Relaxed structures: NbWS4

Biaxial strain was applied to a sheet of NbWS4 in its plane. Positive strain is tensile. Only the atoms relaxed in the strained cells.

A sheet of NbWS4, +1% biaxial strain in its plane, relaxed in PBEsol (GPAW):
6
Lattice="5.6647 0 0 0 3.2638 0 0 0 16.1517" pbc="T T F"
S 3.806 0 6.52
S 0.912 1.632 6.553
W 5.642 0 8.075
Nb 2.859 1.632 8.075
S 3.806 0 9.629
S 0.912 1.632 9.597

A sheet of NbWS4, +2% biaxial strain in its plane, relaxed in PBEsol (GPAW):
6
Lattice="5.7208 0 0 0 3.2961 0 0 0 16.1517" pbc="T T F"
S 3.846 0 6.532
S 0.919 1.648 6.564
W 5.698 0 8.075
Nb 2.888 1.648 8.075
S 3.846 0 9.617
S 0.919 1.648 9.585

A sheet of NbWS4, +4% biaxial strain in its plane, relaxed in PBEsol (GPAW):
6
Lattice="5.833 0 0 0 3.3607 0 0 0 16.1517" pbc="T T F"
S 3.926 0 6.556
S 0.932 1.68 6.585
W 5.811 0 8.075
Nb 2.945 1.68 8.075
S 3.926 0 9.593
S 0.932 1.68 9.564
